Relaxed structures: CaFe2PAs

One point defect at a time was put into CaFe2PAs: P vacancy; As-on-P antisite; P-on-As antisite. The perfect cell has 25 atoms. Its lattice was held, and the atoms relaxed.

CaFe2PAs (I4mm), relaxed in PBEsol (VASP):
{"group": "I4mm", "cell": {"a": 3.856, "c": 9.977}, "sites": [["As", "2a", 0, 0, 0.8677], ["Ca", "2a", 0, 0, 0.5025], ["Fe", "4b", 0, 0.5, 0.2434], ["P", "2a", 0, 0, 0.143]]}

A neutral P vacancy in CaFe2PAs (I4mm), 25-atom cell, spin-polarized, relaxed in PBEsol (VASP):
{"group": "I4", "cell": {"a": 8.621, "c": 9.977}, "sites": [["As", "2a", 0, 0, 0.4709], ["As", "8c", 0.101, 0.6982, 0.9705], ["Ca", "2a", 0, 0, 0.1051], ["Ca", "8c", 0.1009, 0.7002, 0.6003], ["Fe", "4b", 0, 0.5, 0.345], ["Fe", "8c", 0.092, 0.1837, 0.8404], ["Fe", "8c", 0.0985, 0.2018, 0.3427], ["P", "8c", 0.1051, 0.6979, 0.2439]]}

A neutral As-on-P antisite in CaFe2PAs (I4mm), 25-atom cell, relaxed in PBEsol (VASP):
{"group": "I4", "cell": {"a": 8.621, "c": 9.977}, "sites": [["As", "2a", 0, 0, 0.4626], ["As", "2a", 0, 0, 0.7339], ["As", "8c", 0.1006, 0.6992, 0.9688], ["Ca", "2a", 0, 0, 0.1026], ["Ca", "8c", 0.1005, 0.6976, 0.602], ["Fe", "4b", 0, 0.5, 0.3438], ["Fe", "8c", 0.1004, 0.2003, 0.3423], ["Fe", "8c", 0.102, 0.2042, 0.8475], ["P", "8c", 0.0996, 0.6995, 0.2427]]}

A neutral P-on-As antisite in CaFe2PAs (I4mm), 25-atom cell, relaxed in PBEsol (VASP):
{"group": "I4", "cell": {"a": 8.621, "c": 9.977}, "sites": [["As", "8c", 0.0998, 0.7003, 0.5681], ["Ca", "2a", 0, 0, 0.7035], ["Ca", "8c", 0.0989, 0.7039, 0.2014], ["Fe", "4b", 0, 0.5, 0.444], ["Fe", "8c", 0.0986, 0.1972, 0.9467], ["Fe", "8c", 0.1, 0.1998, 0.4434], ["P", "2a", 0, 0, 0.0546], ["P", "2a", 0, 0, 0.3401], ["P", "8c", 0.0998, 0.7002, 0.8439]]}
